Relaxed structures from a DFT study of interstitial Si in HfO2 (P21/c)

They can include metastable forms and reference structures, such as a clean host or a free molecule. Learned potentials proposed many of the starting structures, and made any amorphous part.

A periodic cell (Hf48O96Si, charge +2), relaxed in r2SCAN:
145
Lattice="-4.249 10.3634 -5.2171 -4.249 -10.3634 -5.2171 -6.8419 0 10.4537" pbc="T T T"
Hf -7.635 0.234 -8.91
O -8.68 -1.341 -7.717
O -6.874 -4.308 -6.966
O -6.87 0.887 -7.014
Hf -10.253 -0.216 -6.753
Hf -8.059 -2.786 -6.313
Hf -8.019 2.393 -6.311
O -6.315 -1.711 -5.975
O -6.3 3.468 -6.035
O -4.492 6.441 -5.354
O -4.489 -9.108 -5.344
O -4.504 -3.911 -5.302
O -9.603 1.275 -5.336
O -4.47 1.276 -5.328
O -9.12 -1.248 -5.128
O -7.254 1.717 -4.427
O -7.298 6.91 -4.418
O -7.364 -3.393 -4.26
Hf -5.548 -7.57 -4.152
Hf -10.746 -2.382 -4.184
Hf -5.457 -2.374 -4.176
Hf -5.557 2.824 -4.15
Hf -5.572 7.985 -4.149
Hf -8.484 -5.121 -3.76
Hf -3.335 -4.97 -3.69
Hf -3.313 0.242 -3.702
Hf -8.522 0.314 -3.738
Hf -8.467 5.396 -3.696
Hf -3.378 5.382 -3.682
O -6.707 -6.072 -3.461
O -11.921 -0.909 -3.396
O -6.746 4.316 -3.433
O -6.868 -0.998 -3.319
O -9.953 -3.85 -2.869
O -4.929 -9.027 -2.723
O -4.924 -3.826 -2.713
O -4.919 1.336 -2.734
O -10.049 1.367 -2.728
O -4.922 6.519 -2.748
O -9.589 -1.213 -2.625
O -4.406 -6.521 -2.51
O -4.445 -1.307 -2.525
O -4.435 3.844 -2.504
O -9.554 3.855 -2.487
Hf -8.043 -2.533 -2.335
O -7.665 -4.438 -1.838
O -2.617 -4.317 -1.804
O -12.839 0.858 -1.8
O -7.717 0.869 -1.813
O -2.607 0.864 -1.813
O -7.734 6.048 -1.813
Hf -5.967 -5.434 -1.529
Hf -11.168 -0.239 -1.532
Hf -5.935 -0.135 -1.51
Hf -6.025 4.958 -1.548
Hf -3.78 -2.8 -1.082
Hf -8.91 2.365 -1.08
Hf -3.764 2.376 -1.096
Hf -8.915 7.544 -1.091
O -7.159 -6.932 -0.816
O -6.987 -1.759 -0.821
O -2.062 -1.725 -0.828
O -2.061 3.447 -0.824
O -7.2 3.456 -0.803
O -7.189 8.632 -0.832
O -12.297 -1.71 -0.716
Si -9.256 -2.784 -0.213
O -5.314 6.406 -0.18
O -5.363 -3.929 -0.098
O -10.46 1.181 -0.103
O -5.346 1.269 -0.105
O -10.473 6.426 -0.102
O -10.515 -3.901 0.036
O -9.966 -6.408 0.112
O -4.855 -6.444 0.12
O -4.809 -1.232 0.137
O -9.982 3.906 0.131
O -4.89 3.87 0.078
O -10.013 -1.341 0.284
O -8.163 -8.632 0.82
O -13.273 1.717 0.82
O -8.178 1.73 0.822
O -3.03 1.724 0.793
O -8.168 6.881 0.782
O -13.333 -3.449 0.859
O -8.272 -3.342 1.021
Hf -6.45 -7.534 1.084
Hf -6.366 -2.352 1.124
Hf -11.555 2.799 1.096
Hf -6.467 2.787 1.086
Hf -11.704 -2.364 1.239
Hf -4.188 0.234 1.533
Hf -9.335 5.388 1.539
Hf -9.368 -5.051 1.647
Hf -9.329 0.236 1.59
O -7.607 -6.018 1.805
O -2.478 -0.859 1.798
O -7.59 -0.839 1.781
O -12.709 4.322 1.798
O -7.597 4.323 1.819
O -12.779 -0.842 1.882
O -5.802 -3.842 2.503
O -5.782 1.335 2.498
O -10.903 1.352 2.523
O -10.882 6.521 2.504
O -10.925 -3.84 2.58
O -10.416 -6.521 2.74
O -5.294 -1.336 2.721
O -5.285 3.838 2.705
O -10.402 3.861 2.737
O -10.413 9.029 2.736
O -10.453 -1.319 2.798
O -8.581 0.878 3.439
O -3.474 0.863 3.429
O -8.539 6.097 3.415
O -8.619 -4.38 3.507
Hf -12.001 -5.393 3.727
Hf -6.858 -5.412 3.727
Hf -11.991 -0.176 3.743
Hf -6.857 -0.207 3.699
Hf -11.978 4.978 3.702
Hf -6.831 5.005 3.666
Hf -9.746 2.409 4.145
Hf -4.642 2.371 4.142
Hf -9.768 7.563 4.143
Hf -9.759 -8.001 4.151
Hf -9.74 -2.806 4.154
O -8.023 -6.945 4.406
O -8.026 -1.736 4.396
O -8.02 3.503 4.405
O -6.221 1.267 5.105
O -10.837 -6.428 5.333
O -5.734 -1.253 5.328
O -10.834 3.938 5.342
O -10.847 9.115 5.344
O -10.821 -1.231 5.357
O -9.008 1.76 6.032
O -9.034 -3.428 6.061
Hf -7.294 -2.374 6.311
Hf -7.301 2.829 6.297
Hf -5.106 0.224 6.739
O -8.453 -0.847 7.011
O -8.467 4.34 7.044
O -6.648 1.349 7.718
Hf -7.726 -0.219 8.919

A periodic cell (Hf48O96Si, charge +4), relaxed in r2SCAN:
145
Lattice="-4.249 10.3634 -5.2171 -4.249 -10.3634 -5.2171 -6.8419 0 10.4537" pbc="T T T"
Hf -7.724 0.121 -8.897
Si -6.679 2.812 -7.894
O -8.689 -1.33 -7.706
O -6.856 1.209 -7.15
O -6.873 -4.306 -7.002
Hf -10.356 -0.277 -6.729
Hf -8.053 -2.811 -6.274
O -6.273 3.347 -6.29
O -6.375 -1.617 -6
Hf -8.372 2.255 -6.026
O -4.42 -9.104 -5.28
O -4.505 -3.885 -5.325
O -4.514 1.264 -5.348
O -4.479 6.456 -5.313
O -9.778 1.149 -5.196
O -9.133 -1.294 -5.083
O -7.276 -3.491 -4.402
O -7.325 1.65 -4.432
O -7.289 6.865 -4.427
Hf -5.607 -7.62 -4.165
Hf -10.706 -2.386 -4.104
Hf -5.592 -2.358 -4.134
Hf -5.551 2.755 -4.126
Hf -5.611 7.966 -4.129
Hf -8.471 -4.983 -3.691
Hf -3.392 -4.878 -3.748
Hf -3.345 0.207 -3.692
Hf -8.465 5.386 -3.671
Hf -3.354 5.405 -3.67
Hf -8.511 0.126 -3.601
O -6.757 4.264 -3.49
O -11.881 -0.851 -3.375
O -6.775 -0.907 -3.372
O -6.606 -6.061 -3.328
O -10.014 -3.855 -2.711
O -4.917 -3.931 -2.707
O -10.045 1.336 -2.662
O -4.935 1.32 -2.736
O -4.935 6.516 -2.71
O -5.041 -9.113 -2.629
O -4.004 -6.868 -2.623
O -4.448 -1.382 -2.499
O -9.579 -1.337 -2.458
O -9.567 3.845 -2.51
O -4.448 3.826 -2.506
O -2.588 -4.353 -1.835
O -7.708 0.842 -1.786
O -2.622 0.858 -1.795
O -7.727 6.023 -1.81
O -7.774 -4.328 -1.75
O -12.873 0.885 -1.679
Hf -6.141 -5.334 -1.451
Hf -5.994 -0.255 -1.499
Hf -11.155 -0.203 -1.498
Hf -5.992 4.964 -1.531
Hf -3.778 -2.834 -1.076
Hf -8.828 2.376 -1.124
Hf -3.805 2.359 -1.083
Hf -8.921 7.541 -1.073
Hf -8.941 -2.778 -1.032
O -7.185 -6.942 -0.759
O -12.311 -1.705 -0.759
O -7.198 -1.732 -0.78
O -2.078 -1.741 -0.806
O -7.128 3.437 -0.828
O -2.068 3.439 -0.788
O -12.25 3.46 -0.762
O -7.204 8.582 -0.783
O -10.501 -3.898 -0.084
O -5.365 -3.938 -0.087
O -5.356 1.238 -0.105
O -10.446 1.273 -0.108
O -10.483 6.445 -0.082
O -5.353 6.411 -0.093
O -4.897 -6.467 0.092
O -10.002 -6.423 0.133
O -4.873 -1.283 0.124
O -10.005 -1.237 0.148
O -4.835 3.915 0.133
O -9.872 3.977 0.073
O -8.175 -3.455 0.831
O -3.048 1.69 0.815
O -8.176 1.755 0.815
O -8.163 6.915 0.825
O -8.237 -8.613 0.894
O -13.292 -3.429 0.854
Hf -11.257 2.813 0.968
Hf -11.585 -2.35 1.121
Hf -6.45 -2.38 1.106
O -13.336 1.956 1.086
Hf -6.427 2.805 1.101
Hf -6.555 -7.56 1.188
Hf -9.374 -4.935 1.541
Hf -9.294 0.212 1.547
Hf -4.258 0.196 1.539
Hf -9.277 5.422 1.555
O -7.653 -6.018 1.831
O -7.619 -0.868 1.825
O -2.544 -0.915 1.824
O -12.78 -0.786 1.841
O -7.58 4.326 1.817
O -12.728 4.152 1.871
O -5.795 -3.854 2.514
O -10.921 -3.819 2.526
O -5.813 1.335 2.509
O -10.909 1.385 2.497
O -10.909 6.508 2.524
O -10.421 -6.507 2.745
O -5.322 -1.344 2.743
O -5.274 3.842 2.741
O -10.377 3.881 2.697
O -10.46 -1.297 2.755
O -10.425 9.026 2.753
O -8.609 -4.303 3.438
O -8.608 0.865 3.436
O -8.579 6.069 3.441
O -3.538 0.834 3.457
Hf -12.005 -5.384 3.715
Hf -6.873 -5.348 3.684
Hf -11.961 -0.202 3.717
Hf -6.873 -0.213 3.724
Hf -6.856 4.97 3.718
Hf -11.891 5.067 3.737
Hf -9.778 -7.909 4.139
Hf -9.765 -2.787 4.141
Hf -9.746 2.384 4.146
Hf -4.687 2.365 4.16
Hf -9.746 7.573 4.164
O -8.058 -1.714 4.443
O -8.059 3.476 4.432
O -6.25 1.255 5.135
O -10.852 -6.389 5.33
O -10.861 -1.243 5.343
O -10.917 3.94 5.335
O -5.74 -1.253 5.361
O -10.883 9.102 5.352
O -9.001 -3.494 6.031
O -9.051 1.736 6.04
Hf -7.291 -2.365 6.317
Hf -7.317 2.81 6.321
Hf -5.121 0.207 6.791
O -8.48 -0.873 7.046
O -8.49 4.319 7.052
O -6.67 1.352 7.762
Hf -7.753 -0.223 8.925

A periodic cell (Hf48O96Si), relaxed in r2SCAN:
145
Lattice="-4.249 10.3634 -5.2171 -4.249 -10.3634 -5.2171 -6.8419 0 10.4537" pbc="T T T"
Hf -7.6 0.215 -8.92
O -8.68 -1.333 -7.715
O -6.857 -4.314 -7.014
O -6.861 0.867 -7.023
Hf -10.239 -0.203 -6.739
Hf -8.029 -2.805 -6.303
Hf -8.036 2.365 -6.289
O -6.314 -1.71 -6.029
O -6.314 3.462 -6.048
O -4.481 1.261 -5.353
O -4.498 -9.152 -5.319
O -4.563 -3.892 -5.295
O -9.604 1.264 -5.322
O -4.492 6.433 -5.349
O -4.193 -6.549 -5.064
O -9.089 -1.244 -5.098
O -7.312 -3.443 -4.399
O -7.286 1.729 -4.412
O -7.278 6.905 -4.423
Hf -5.66 -7.616 -4.114
Hf -10.658 -2.365 -4.117
Hf -5.592 -2.357 -4.123
Hf -5.563 2.808 -4.144
Hf -5.569 7.994 -4.134
Hf -8.473 -4.963 -3.694
Hf -8.469 0.225 -3.686
Hf -3.333 0.22 -3.7
Hf -8.441 5.392 -3.708
Hf -3.344 5.393 -3.688
Hf -3.633 -5.047 -3.643
O -6.761 -6.046 -3.404
O -11.844 -0.859 -3.404
O -6.75 -0.851 -3.415
O -6.719 4.319 -3.433
O -4.921 -9.047 -2.719
O -10.036 -3.845 -2.711
O -5.047 -3.798 -2.673
O -10.043 1.327 -2.706
O -4.917 1.332 -2.741
O -4.906 6.518 -2.734
O -9.54 -1.331 -2.481
O -4.42 -1.326 -2.5
O -9.477 3.821 -2.515
O -4.432 3.842 -2.506
O -4.513 -6.551 -2.449
O -7.758 -4.331 -1.787
O -2.673 -4.34 -1.82
O -12.878 0.797 -1.752
O -7.715 0.862 -1.803
O -2.611 0.861 -1.809
O -7.686 6.051 -1.814
Hf -6.057 -5.397 -1.473
Hf -11.122 -0.227 -1.511
Hf -6.005 -0.224 -1.525
Hf -5.988 4.961 -1.526
Hf -8.903 -2.808 -1.075
Hf -3.791 -2.81 -1.086
Hf -8.876 2.376 -1.092
Hf -3.813 2.359 -1.103
Hf -8.824 7.578 -1.109
O -12.185 3.247 -0.922
O -7.199 -6.909 -0.777
O -12.277 -1.751 -0.795
O -7.179 -1.725 -0.806
O -2.062 -1.727 -0.814
O -7.151 3.447 -0.816
O -2.137 3.449 -0.818
O -7.135 8.662 -0.788
O -10.47 -3.929 -0.089
O -5.352 -3.932 -0.101
O -10.444 1.236 -0.094
O -5.38 1.239 -0.117
O -5.344 6.438 -0.121
O -10.304 6.545 -0.137
O -9.983 -6.432 0.141
O -4.873 -6.44 0.122
O -9.982 -1.266 0.136
O -4.871 -1.27 0.119
O -9.881 3.908 0.099
O -4.868 3.921 0.122
O -8.156 -8.628 0.836
O -13.266 -3.471 0.82
O -8.141 -3.471 0.78
O -8.141 1.71 0.811
O -3.093 1.684 0.787
O -13.271 1.754 0.847
O -8.089 6.906 0.821
Hf -11.482 2.756 1.039
Hf -6.431 -7.547 1.115
Hf -11.549 -2.385 1.101
Hf -6.436 -2.388 1.089
Hf -6.434 2.804 1.089
Hf -9.314 -4.953 1.546
Hf -9.307 0.209 1.533
Hf -4.241 0.193 1.536
Hf -9.308 5.412 1.504
O -7.589 -6.027 1.814
O -12.715 -0.863 1.807
O -7.61 -0.885 1.823
O -2.505 -0.877 1.811
O -12.78 4.336 1.789
O -7.606 4.308 1.812
O -10.888 -3.846 2.542
O -5.728 -3.841 2.475
O -10.886 1.331 2.489
O -5.788 1.332 2.503
O -10.898 6.519 2.485
O -10.413 -1.335 2.744
O -5.302 -1.33 2.731
O -5.303 3.841 2.739
O -10.459 3.856 2.703
O -10.394 9.031 2.736
O -10.39 -6.492 2.78
O -8.482 -4.144 3.337
O -8.584 0.883 3.42
O -3.471 0.876 3.42
O -8.591 6.042 3.416
Hf -11.993 -5.42 3.748
Hf -6.766 -5.359 3.68
Hf -11.991 -0.208 3.705
Hf -6.87 -0.21 3.709
Hf -12 4.989 3.717
Hf -6.866 4.966 3.704
Hf -9.799 -2.769 4.144
Hf -9.761 2.389 4.134
Hf -4.658 2.37 4.148
Hf -9.752 7.546 4.145
Hf -9.76 -7.997 4.157
O -8.05 3.474 4.429
O -8.055 -1.683 4.459
O -6.226 1.278 5.117
O -5.688 -1.199 5.332
O -10.845 3.934 5.335
O -10.833 9.085 5.347
O -10.837 -1.255 5.351
Si -8.496 -5.061 5.452
O -9.021 1.737 6.031
O -8.911 -3.442 6.098
Hf -7.199 -2.301 6.319
Hf -7.299 2.816 6.323
Hf -5.059 0.24 6.764
O -8.445 -0.848 7.031
O -8.464 4.314 7.057
O -6.644 1.355 7.734
Hf -7.733 -0.22 8.932

A periodic cell (Hf48O96Si, charge +1, atomic moments summing to 0.7 μB), relaxed in r2SCAN:
145
Lattice="-4.249 10.3634 -5.2171 -4.249 -10.3634 -5.2171 -6.8419 0 10.4537" pbc="T T T"
Hf -7.908 0.161 -8.814
O -8.75 -1.346 -7.67
O -6.864 -4.316 -7.019
O -6.92 0.853 -7.043
Hf -10.322 -0.218 -6.68
Hf -8.037 -2.816 -6.284
Hf -8.041 2.386 -6.287
O -6.316 -1.713 -6.055
O -6.314 3.46 -6.025
O -4.485 -3.922 -5.353
O -4.495 1.254 -5.351
O -4.493 -9.092 -5.295
O -9.603 1.251 -5.316
O -4.497 6.408 -5.32
O -9.125 -1.259 -5.096
O -7.286 -3.452 -4.413
O -7.279 1.726 -4.418
O -7.323 6.88 -4.423
Hf -5.603 -7.526 -4.131
Hf -10.681 -2.37 -4.105
Hf -5.564 -2.375 -4.142
Hf -5.569 2.817 -4.129
Hf -5.636 7.943 -4.13
Hf -8.471 -4.958 -3.688
Hf -3.341 -4.959 -3.697
Hf -8.442 0.209 -3.708
Hf -3.346 0.214 -3.69
Hf -8.48 5.382 -3.682
Hf -3.354 5.395 -3.697
O -6.748 -6.033 -3.416
O -6.72 -0.863 -3.434
O -11.843 -0.847 -3.399
O -6.75 4.311 -3.407
O -5.043 -8.983 -2.677
O -10.039 -3.854 -2.706
O -4.917 -3.848 -2.737
O -9.997 1.33 -2.734
O -4.906 1.339 -2.733
O -4.919 6.516 -2.718
O -4.426 -6.511 -2.499
O -9.487 -1.359 -2.513
O -4.428 -1.338 -2.503
O -9.548 3.849 -2.488
O -4.431 3.854 -2.496
O -7.712 -4.323 -1.804
O -2.607 -4.317 -1.81
O -12.812 0.945 -1.791
O -7.692 0.866 -1.815
O -2.605 0.872 -1.799
O -7.722 6.057 -1.796
Hf -6.004 -5.405 -1.52
Hf -11.022 -0.197 -1.538
Hf -5.987 -0.219 -1.527
Hf -5.993 4.981 -1.52
Hf -8.863 -2.808 -1.094
Hf -3.805 -2.818 -1.099
Hf -8.822 2.396 -1.111
Hf -3.785 2.378 -1.087
Hf -8.91 7.551 -1.073
O -12.224 -1.908 -0.902
O -7.179 -6.911 -0.799
O -7.146 -1.735 -0.817
O -2.104 -1.734 -0.814
O -7.135 3.48 -0.789
O -2.058 3.465 -0.812
O -7.202 8.634 -0.776
O -10.447 -3.94 -0.099
O -5.365 -3.939 -0.116
O -5.34 1.256 -0.119
O -10.318 1.377 -0.137
O -5.355 6.445 -0.102
O -10.475 6.46 -0.103
O -9.983 -6.443 0.13
O -4.868 -6.448 0.12
O -9.886 -1.281 0.094
O -4.86 -1.26 0.121
O -4.838 3.936 0.119
O -9.941 3.986 0.118
Si -12.588 0.146 0.347
O -8.154 -8.647 0.817
O -8.137 -3.474 0.806
O -13.269 -3.436 0.849
O -8.093 1.721 0.816
O -3.051 1.731 0.812
O -8.156 6.919 0.833
O -13.165 1.677 0.861
Hf -11.475 -2.466 1.034
Hf -6.434 -7.57 1.091
Hf -6.429 -2.378 1.088
Hf -6.407 2.814 1.098
Hf -11.434 2.904 1.106
Hf -9.298 -4.976 1.53
Hf -9.301 0.227 1.502
Hf -4.223 0.217 1.524
Hf -9.3 5.427 1.544
O -7.609 -6.069 1.826
O -7.609 -0.879 1.811
O -2.498 -0.858 1.811
O -12.803 -0.828 1.769
O -12.711 4.31 1.82
O -7.593 4.321 1.811
O -10.884 -3.863 2.488
O -5.789 -3.852 2.501
O -10.913 1.334 2.471
O -5.787 1.335 2.505
O -10.896 6.525 2.511
O -10.413 -6.51 2.733
O -10.488 -1.335 2.698
O -5.303 -1.34 2.736
O -5.288 3.847 2.735
O -10.393 3.85 2.734
O -10.403 9.043 2.773
O -8.584 -4.303 3.42
O -8.602 0.855 3.412
O -3.512 0.852 3.438
O -8.619 5.984 3.459
Hf -11.995 -5.385 3.702
Hf -6.866 -5.387 3.704
Hf -11.991 -0.19 3.735
Hf -6.867 -0.216 3.702
Hf -11.985 4.963 3.716
Hf -6.868 4.95 3.698
Hf -9.802 -7.922 4.121
Hf -9.761 -2.797 4.135
Hf -9.751 2.367 4.145
Hf -4.657 2.376 4.149
Hf -9.768 7.531 4.146
O -8.055 -1.709 4.426
O -8.031 3.432 4.416
O -8.053 -6.879 4.459
O -6.223 1.253 5.124
O -10.833 -6.441 5.349
O -10.847 -1.246 5.335
O -10.837 3.911 5.345
O -5.738 -1.249 5.356
O -10.951 9.049 5.38
O -9.023 -3.451 6.029
O -9.023 1.714 6.032
Hf -7.302 -2.37 6.318
Hf -7.306 2.8 6.31
Hf -5.079 0.216 6.762
O -8.469 -0.867 7.05
O -8.471 4.318 7.027
O -6.65 1.345 7.746
Hf -7.75 -0.233 8.944

A periodic cell (Hf48O96Si, charge +3, atomic moments summing to 0.7 μB), relaxed in r2SCAN:
145
Lattice="-4.249 10.3634 -5.2171 -4.249 -10.3634 -5.2171 -6.8419 0 10.4537" pbc="T T T"
Hf -7.713 0.149 -8.899
Si -6.537 2.82 -7.894
O -8.684 -1.323 -7.698
O -6.828 1.194 -7.153
O -6.874 -4.3 -7.001
Hf -10.341 -0.267 -6.717
Hf -8.05 -2.805 -6.272
O -6.325 3.404 -6.229
Hf -8.326 2.281 -6.063
O -6.371 -1.618 -5.998
O -4.514 1.276 -5.356
O -4.463 -9.109 -5.292
O -4.512 -3.876 -5.327
O -4.483 6.464 -5.313
O -9.751 1.173 -5.206
O -9.134 -1.285 -5.075
O -7.275 -3.484 -4.395
O -7.314 1.657 -4.436
O -7.292 6.879 -4.41
Hf -5.584 -7.613 -4.163
Hf -10.708 -2.386 -4.099
Hf -5.59 -2.352 -4.13
Hf -5.555 2.772 -4.13
Hf -5.605 7.977 -4.121
Hf -8.465 -4.979 -3.685
Hf -3.395 -4.878 -3.74
Hf -3.349 0.216 -3.69
Hf -8.466 5.393 -3.663
Hf -3.359 5.406 -3.669
Hf -8.509 0.148 -3.605
O -6.759 4.272 -3.467
O -11.877 -0.853 -3.374
O -6.778 -0.899 -3.369
O -6.594 -6.056 -3.32
O -10.011 -3.854 -2.708
O -4.931 -3.915 -2.692
O -10.05 1.34 -2.659
O -4.936 1.329 -2.737
O -4.936 6.521 -2.706
O -5.034 -9.104 -2.63
O -3.945 -6.879 -2.644
O -4.45 -1.368 -2.494
O -9.576 -1.332 -2.454
O -9.563 3.846 -2.498
O -4.449 3.833 -2.497
O -2.599 -4.318 -1.813
O -7.715 0.858 -1.783
O -2.625 0.864 -1.794
O -7.725 6.028 -1.801
O -7.772 -4.324 -1.745
O -12.877 0.869 -1.687
Hf -11.148 -0.2 -1.489
Hf -6.003 -0.242 -1.496
Hf -5.996 4.963 -1.521
Hf -6.135 -5.324 -1.444
Hf -3.784 -2.819 -1.066
Hf -8.858 2.383 -1.092
Hf -3.8 2.365 -1.077
Hf -8.919 7.537 -1.062
Hf -8.939 -2.774 -1.029
O -7.188 -6.93 -0.757
O -12.303 -1.711 -0.759
O -7.197 -1.726 -0.773
O -2.081 -1.726 -0.793
O -12.254 3.439 -0.777
O -7.141 3.447 -0.81
O -2.076 3.449 -0.784
O -7.2 8.587 -0.777
O -10.496 -3.902 -0.082
O -5.364 -3.929 -0.076
O -5.352 1.246 -0.103
O -10.444 1.253 -0.093
O -10.488 6.444 -0.074
O -5.35 6.415 -0.088
O -4.896 -6.457 0.09
O -9.998 -6.423 0.135
O -4.875 -1.271 0.132
O -4.837 3.92 0.14
O -9.895 3.965 0.104
O -9.997 -1.251 0.152
O -8.17 -3.456 0.836
O -8.155 1.74 0.82
O -3.045 1.703 0.823
O -8.163 6.903 0.833
O -8.222 -8.614 0.894
O -13.292 -3.432 0.855
O -13.396 1.946 1.004
Hf -11.335 2.772 1.046
Hf -11.579 -2.357 1.125
Hf -6.441 -2.382 1.118
Hf -6.427 2.807 1.106
Hf -6.536 -7.556 1.181
Hf -9.364 -4.942 1.548
Hf -9.277 0.202 1.545
Hf -4.246 0.204 1.545
Hf -9.3 5.403 1.553
O -7.642 -6.02 1.836
O -7.599 -0.883 1.843
O -2.534 -0.903 1.833
O -12.771 -0.788 1.835
O -12.766 4.301 1.813
O -7.586 4.321 1.826
O -5.794 -3.856 2.526
O -10.92 -3.833 2.524
O -10.816 1.288 2.502
O -5.799 1.337 2.514
O -10.908 6.513 2.529
O -10.424 -6.507 2.739
O -5.272 3.846 2.745
O -10.386 3.874 2.725
O -10.451 -1.33 2.756
O -5.301 -1.346 2.751
O -10.427 9.028 2.758
O -8.563 0.87 3.447
O -8.583 6.065 3.447
O -8.61 -4.313 3.452
O -3.527 0.84 3.466
Hf -12.003 -5.383 3.715
Hf -6.877 -5.375 3.714
Hf -11.947 -0.203 3.708
Hf -6.857 -0.217 3.732
Hf -6.861 4.971 3.719
Hf -11.91 5.077 3.734
Hf -9.774 -7.917 4.141
Hf -9.761 -2.792 4.147
Hf -9.742 2.374 4.139
Hf -4.68 2.369 4.166
Hf -9.744 7.574 4.166
O -8.05 -1.716 4.445
O -8.054 3.474 4.436
O -6.237 1.256 5.142
O -10.868 -6.38 5.315
O -10.861 -1.232 5.345
O -10.917 3.948 5.342
O -5.736 -1.255 5.369
O -10.875 9.108 5.358
O -9.025 -3.453 6.045
O -9.05 1.738 6.043
Hf -7.297 -2.363 6.323
Hf -7.316 2.812 6.324
Hf -5.114 0.209 6.795
O -8.482 -0.863 7.049
O -8.496 4.317 7.054
O -6.67 1.351 7.758
Hf -7.753 -0.218 8.93

A periodic cell (Hf24O48Si, charge +4), relaxed in HSE06:
73
Lattice="5.9776 -5.1817 -5.2301 5.9776 5.1817 -5.2301 3.3847 0 10.4407" pbc="T T T"
O 8.388 0.829 -7.002
Hf 10.097 -0.241 -6.789
Hf 7.235 -2.705 -6.312
Hf 7.259 2.388 -6.335
O 9.029 -1.789 -6.01
O 6.197 -1.204 -5.152
O 11.408 -1.211 -5.179
O 10.655 1.185 -5.203
O 6.173 3.932 -5.132
O 7.97 1.751 -4.383
Hf 10.021 -2.371 -4.268
O 7.942 -3.215 -4.155
Hf 9.628 2.856 -4.06
Hf 6.791 0.29 -3.759
Hf 11.982 0.205 -3.618
O 8.564 -1.021 -3.378
Si 7.77 -2.357 -2.685
O 5.287 1.265 -2.719
O 10.377 1.369 -2.676
O 5.166 -3.912 -2.642
O 6.193 -1.661 -2.636
O 10.908 -1.29 -2.537
O 5.762 3.833 -2.539
O 7.589 -3.952 -1.937
O 7.625 0.846 -1.85
O 12.721 0.909 -1.794
O 2.408 0.855 -1.664
Hf 14.429 -0.206 -1.537
Hf 4.067 -0.14 -1.472
Hf 9.391 -0.104 -1.497
O 8.168 -1.819 -1.082
Hf 6.506 2.376 -1.137
Hf 6.079 -2.886 -0.822
O 3.032 -1.754 -0.774
O 8.15 3.544 -0.844
O 4.888 1.274 -0.127
O 9.963 1.305 -0.098
O 5.291 -1.247 0.104
O 10.378 -1.23 0.085
O 7.138 -3.475 0.772
O 12.257 1.745 0.809
O 7.159 1.763 0.774
Hf 8.903 -2.411 1.068
Hf 8.886 2.839 1.084
Hf 0.741 0.15 1.532
Hf 6.031 0.228 1.53
Hf 11.074 0.23 1.522
O 7.705 -0.882 1.724
O 12.772 -0.89 1.798
O 2.53 -0.752 1.817
O 7.719 4.332 1.829
O 9.549 -3.825 2.482
O 4.412 1.4 2.485
O 9.504 1.356 2.486
O 4.854 -1.279 2.727
O 9.993 -1.337 2.695
O 10.039 3.864 2.711
O 6.711 0.873 3.395
Hf 3.364 -0.153 3.697
Hf 8.44 -0.183 3.667
Hf 5.557 -2.754 4.149
Hf 5.558 2.395 4.135
O 7.282 -1.706 4.421
O 7.253 3.478 4.425
O 9.151 -3.907 5.142
O 3.971 1.277 5.112
O 9.07 1.282 5.097
O 4.49 -1.211 5.335
O 6.271 1.71 6.038
Hf 7.988 -2.414 6.267
Hf 7.971 2.794 6.286
Hf 5.123 0.203 6.758
O 6.975 -0.845 7.105

A periodic cell (Hf24O48Si, charge +3, net moment 1 μB), relaxed in HSE06:
73
Lattice="5.9776 -5.1817 -5.2301 5.9776 5.1817 -5.2301 3.3847 0 10.4407" pbc="T T T"
O 8.387 0.824 -6.989
Hf 10.099 -0.252 -6.755
Hf 7.235 -2.713 -6.313
Hf 7.258 2.389 -6.329
O 9.025 -1.806 -6.026
O 6.184 -1.197 -5.159
O 11.381 -1.216 -5.15
O 10.663 1.202 -5.219
O 6.171 3.94 -5.13
O 7.953 1.784 -4.378
O 7.877 -3.219 -4.231
Hf 9.938 -2.409 -4.191
Hf 9.639 2.848 -4.075
Hf 6.723 -5.01 -3.702
Hf 6.787 0.297 -3.747
Hf 11.955 0.191 -3.642
O 8.518 -0.876 -3.435
Si 7.903 -2.347 -2.684
O 6.249 -1.679 -2.654
O 5.265 1.282 -2.701
O 10.371 1.356 -2.687
O 5.168 -3.909 -2.642
O 10.895 -1.299 -2.514
O 5.762 3.844 -2.527
O 7.616 -3.966 -1.947
O 7.606 0.879 -1.828
O 12.715 0.902 -1.804
O 2.399 0.841 -1.673
Hf 14.419 -0.209 -1.541
Hf 4.073 -0.131 -1.461
Hf 9.369 -0.093 -1.504
Hf 6.467 2.394 -1.107
O 8.113 -1.768 -1.027
Hf 6.115 -2.881 -0.86
O 3.028 -1.749 -0.783
O 8.138 3.553 -0.833
O 4.882 1.261 -0.107
O 9.966 1.308 -0.103
O 5.295 -1.252 0.091
O 10.376 -1.227 0.086
O 7.146 -3.496 0.759
O 12.26 1.749 0.818
O 7.176 1.751 0.778
Hf 8.901 -2.409 1.063
Hf 8.886 2.842 1.081
Hf 6.043 0.219 1.521
Hf 11.08 0.227 1.523
O 7.71 -0.907 1.752
O 12.778 -0.885 1.806
O 2.541 -0.746 1.804
O 7.705 4.32 1.83
O 9.548 -3.833 2.473
O 4.5 1.302 2.486
O 9.512 1.355 2.483
O 4.861 -1.317 2.721
O 10.005 -1.337 2.69
O 10.036 3.863 2.708
O 6.75 0.881 3.4
Hf 3.374 -0.166 3.685
Hf 8.449 -0.191 3.672
Hf 5.565 -2.766 4.146
Hf 5.56 2.384 4.125
O 7.277 -1.706 4.428
O 7.247 3.482 4.432
O 9.11 -3.911 5.128
O 3.972 1.278 5.096
O 9.067 1.29 5.098
O 4.494 -1.21 5.334
O 6.27 1.714 6.042
Hf 8.005 -2.412 6.273
Hf 7.976 2.802 6.292
Hf 5.13 0.202 6.758
O 6.989 -0.841 7.108
